Relaxed structures: Al6Ge5

In Al6Ge5, every Ge atom was replaced by Si, Sn or Pb. Each began in the structure of Al6Ge5, and the atoms and the lattice relaxed within its symmetry.

Al6Ge5 (R-3c), relaxed in r2SCAN (VASP):
{"group": "R-3c", "cell": {"a": 11.449, "c": 11.655}, "sites": [["Al", "36f", 0.0761, 0.2389, 0.4089], ["Ge", "12c", 0, 0, 0.1436], ["Ge", "18e", 0, 0.3499, 0.25]]}

Al6Ge5 (R-3c), relaxed in PBEsol (GPAW):
{"group": "R-3c", "cell": {"a": 11.454, "c": 11.665}, "sites": [["Al", "36f", 0.0749, 0.2386, 0.4087], ["Ge", "12c", 0, 0, 0.1432], ["Ge", "18e", 0, 0.3515, 0.25]]}

Al6Si5 (R-3c), relaxed in PBEsol (GPAW):
{"group": "R-3c", "cell": {"a": 11.264, "c": 11.475}, "sites": [["Al", "36f", 0.0747, 0.2383, 0.4092], ["Si", "12c", 0, 0, 0.1464], ["Si", "18e", 0, 0.3507, 0.25]]}

Al6Sn5 (R-3c), relaxed in PBEsol (GPAW):
{"group": "R-3c", "cell": {"a": 12.239, "c": 12.556}, "sites": [["Al", "36f", 0.0786, 0.2436, 0.4035], ["Sn", "12c", 0, 0, 0.1365], ["Sn", "18e", 0, 0.3608, 0.25]]}

Al6Pb5 (R-3c), relaxed in PBEsol (GPAW):
{"group": "R-3c", "cell": {"a": 12.518, "c": 12.838}, "sites": [["Al", "36f", 0.0781, 0.2457, 0.3974], ["Pb", "12c", 0, 0, 0.1318], ["Pb", "18e", 0, 0.3706, 0.25]]}

Al6Si5 (R-3c), held on the lattice of Al6Ge5, relaxed in r2SCAN (VASP):
{"group": "R-3c", "cell": {"a": 11.449, "c": 11.655}, "sites": [["Al", "36f", 0.0764, 0.2386, 0.409], ["Si", "12c", 0, 0, 0.1474], ["Si", "18e", 0, 0.3492, 0.25]]}

Al6Si5 (R-3c), held on the lattice of Al6Ge5, relaxed in PBEsol (GPAW):
{"group": "R-3c", "cell": {"a": 11.454, "c": 11.664}, "sites": [["Al", "36f", 0.0751, 0.2382, 0.4092], ["Si", "12c", 0, 0, 0.1469], ["Si", "18e", 0, 0.3499, 0.25]]}
